Relaxed structures: Pd3AgCu2

Shear strain was applied to Pd3AgCu2 between [11-20] and [0001]. The strain is the decrease of the right angle between them, in hundredths of a radian. Only the atoms relaxed in the strained cells.

Pd3AgCu2 (P-3m1), relaxed in HISS:
{"group": "P-3m1", "cell": {"a": 2.78, "c": 13.01}, "sites": [["Ag", "1b", 0, 0, 0.5], ["Cu", "2d", "1/3", "2/3", 0.84], ["Pd", "1a", 0, 0, 0], ["Pd", "2d", "1/3", "2/3", 0.3195]]}

Pd3AgCu2 (P-3m1), +1.2% shear strain between [11-20] and [0001], relaxed in r2SCAN:
{"group": "P-1", "cell": {"a": 2.754, "b": 2.754, "c": 13.014, "alpha": 90.34, "beta": 90.34, "gamma": 120.0}, "sites": [["Ag", "1b", 0, 0, 0.5], ["Cu", "2i", 0.3317, 0.665, 0.8404], ["Pd", "1a", 0, 0, 0], ["Pd", "2i", 0.3364, 0.6699, 0.3183]]}

Pd3AgCu2 (P-3m1), +1.2% shear strain between [11-20] and [0001], relaxed in PBEsol:
{"group": "P-1", "cell": {"a": 2.726, "b": 2.726, "c": 12.966, "alpha": 90.34, "beta": 90.34, "gamma": 120.0}, "sites": [["Ag", "1b", 0, 0, 0.5], ["Cu", "2i", 0.3319, 0.6651, 0.8399], ["Pd", "1a", 0, 0, 0], ["Pd", "2i", 0.3361, 0.6696, 0.3194]]}

Pd3AgCu2 (P-3m1), +1.2% shear strain between [11-20] and [0001], relaxed in HISS:
{"group": "P-1", "cell": {"a": 2.78, "b": 2.78, "c": 13.011, "alpha": 90.34, "beta": 90.34, "gamma": 120.0}, "sites": [["Ag", "1b", 0, 0, 0.5], ["Cu", "2i", 0.3321, 0.6654, 0.84], ["Pd", "1a", 0, 0, 0], ["Pd", "2i", 0.3357, 0.6691, 0.3195]]}

Pd3AgCu2 (P-3m1), +1.2% shear strain between [11-20] and [0001], relaxed in HSE06:
{"group": "P-1", "cell": {"a": 2.772, "b": 2.772, "c": 13.068, "alpha": 90.34, "beta": 90.34, "gamma": 120.0}, "sites": [["Ag", "1b", 0, 0, 0.5], ["Cu", "2i", 0.332, 0.6652, 0.84], ["Pd", "1a", 0, 0, 0], ["Pd", "2i", 0.3359, 0.6694, 0.3194]]}

Pd3AgCu2 (P-3m1), +2.4% shear strain between [11-20] and [0001], relaxed in r2SCAN:
{"group": "P-1", "cell": {"a": 2.754, "b": 2.754, "c": 13.015, "alpha": 90.69, "beta": 90.69, "gamma": 120.0}, "sites": [["Ag", "1b", 0, 0, 0.5], ["Cu", "2i", 0.3301, 0.6631, 0.8404], ["Pd", "1a", 0, 0, 0], ["Pd", "2i", 0.3395, 0.6735, 0.3183]]}

Pd3AgCu2 (P-3m1), +2.4% shear strain between [11-20] and [0001], relaxed in PBEsol:
{"group": "P-1", "cell": {"a": 2.726, "b": 2.726, "c": 12.967, "alpha": 90.69, "beta": 90.69, "gamma": 120.0}, "sites": [["Ag", "1b", 0, 0, 0.5], ["Cu", "2i", 0.3305, 0.6634, 0.8399], ["Pd", "1a", 0, 0, 0], ["Pd", "2i", 0.3388, 0.6728, 0.3194]]}

Pd3AgCu2 (P-3m1), +2.4% shear strain between [11-20] and [0001], relaxed in HISS:
{"group": "P-1", "cell": {"a": 2.78, "b": 2.78, "c": 13.011, "alpha": 90.69, "beta": 90.69, "gamma": 120.0}, "sites": [["Ag", "1b", 0, 0, 0.5], ["Cu", "2i", 0.331, 0.664, 0.84], ["Pd", "1a", 0, 0, 0], ["Pd", "2i", 0.3379, 0.6718, 0.3194]]}

Pd3AgCu2 (P-3m1), +2.4% shear strain between [11-20] and [0001], relaxed in HSE06:
{"group": "P-1", "cell": {"a": 2.772, "b": 2.772, "c": 13.068, "alpha": 90.69, "beta": 90.69, "gamma": 120.0}, "sites": [["Ag", "1b", 0, 0, 0.5], ["Cu", "2i", 0.3307, 0.6637, 0.84], ["Pd", "1a", 0, 0, 0], ["Pd", "2i", 0.3385, 0.6724, 0.3194]]}

Pd3AgCu2 (P-3m1), +3.6% shear strain between [11-20] and [0001], relaxed in r2SCAN:
{"group": "P-1", "cell": {"a": 2.754, "b": 2.754, "c": 13.016, "alpha": 91.03, "beta": 91.03, "gamma": 119.99}, "sites": [["Ag", "1b", 0, 0, 0.5], ["Cu", "2i", 0.3285, 0.6609, 0.8404], ["Pd", "1a", 0, 0, 0], ["Pd", "2i", 0.3426, 0.6776, 0.3182]]}

Pd3AgCu2 (P-3m1), +3.6% shear strain between [11-20] and [0001], relaxed in PBEsol:
{"group": "P-1", "cell": {"a": 2.727, "b": 2.727, "c": 12.968, "alpha": 91.03, "beta": 91.03, "gamma": 119.99}, "sites": [["Ag", "1b", 0, 0, 0.5], ["Cu", "2i", 0.3291, 0.6615, 0.8399], ["Pd", "1a", 0, 0, 0], ["Pd", "2i", 0.3415, 0.6764, 0.3193]]}

Pd3AgCu2 (P-3m1), +3.6% shear strain between [11-20] and [0001], relaxed in HISS:
{"group": "P-1", "cell": {"a": 2.78, "b": 2.78, "c": 13.012, "alpha": 91.03, "beta": 91.03, "gamma": 119.99}, "sites": [["Ag", "1b", 0, 0, 0.5], ["Cu", "2i", 0.3298, 0.6625, 0.84], ["Pd", "1a", 0, 0, 0], ["Pd", "2i", 0.3402, 0.6748, 0.3194]]}

Pd3AgCu2 (P-3m1), +3.6% shear strain between [11-20] and [0001], relaxed in HSE06:
{"group": "P-1", "cell": {"a": 2.773, "b": 2.773, "c": 13.069, "alpha": 91.03, "beta": 91.03, "gamma": 119.99}, "sites": [["Ag", "1b", 0, 0, 0.5], ["Cu", "2i", 0.3294, 0.662, 0.84], ["Pd", "1a", 0, 0, 0], ["Pd", "2i", 0.341, 0.6757, 0.3193]]}
